Relaxed structures: FePt2Zn

In FePt2Zn, every Zn atom was replaced by Ni, Ag or Cd. Each began in the structure of FePt2Zn, and the atoms and the lattice relaxed within its symmetry.

FePt2Zn (P4/mmm), spin-polarized, relaxed in N12 (VASP) (doubtful):
{"group": "P4/mmm", "cell": {"a": 2.783, "c": 7.111}, "sites": [["Fe", "1a", 0, 0, 0], ["Pt", "2h", 0.5, 0.5, 0.2464], ["Zn", "1b", 0, 0, 0.5]]}

FePt2Ni (P4/mmm), spin-polarized, relaxed in PBEsol (VASP):
{"group": "P4/mmm", "cell": {"a": 2.679, "c": 7.304}, "sites": [["Fe", "1a", 0, 0, 0], ["Ni", "1b", 0, 0, 0.5], ["Pt", "2h", 0.5, 0.5, 0.2505]]}

FePt2Ni (P4/mmm), spin-polarized, relaxed in N12 (VASP):
{"group": "P4/mmm", "cell": {"a": 2.683, "c": 7.305}, "sites": [["Fe", "1a", 0, 0, 0], ["Ni", "1b", 0, 0, 0.5], ["Pt", "2h", 0.5, 0.5, 0.2501]]}

FePt2Cd (P4/mmm), spin-polarized, relaxed in N12 (VASP):
{"group": "P4/mmm", "cell": {"a": 2.848, "c": 7.478}, "sites": [["Cd", "1b", 0, 0, 0.5], ["Fe", "1a", 0, 0, 0], ["Pt", "2h", 0.5, 0.5, 0.2227]]}

FePt2Ag (P4/mmm), held on the lattice of FePt2Zn, spin-polarized, relaxed in PBEsol (VASP):
{"group": "P4/mmm", "cell": {"a": 2.769, "c": 7.156}, "sites": [["Ag", "1b", 0, 0, 0.5], ["Fe", "1a", 0, 0, 0], ["Pt", "2h", 0.5, 0.5, 0.2279]]}

FePt2Ag (P4/mmm), held on the lattice of FePt2Zn, spin-polarized, relaxed in N12 (VASP):
{"group": "P4/mmm", "cell": {"a": 2.783, "c": 7.111}, "sites": [["Ag", "1b", 0, 0, 0.5], ["Fe", "1a", 0, 0, 0], ["Pt", "2h", 0.5, 0.5, 0.2264]]}
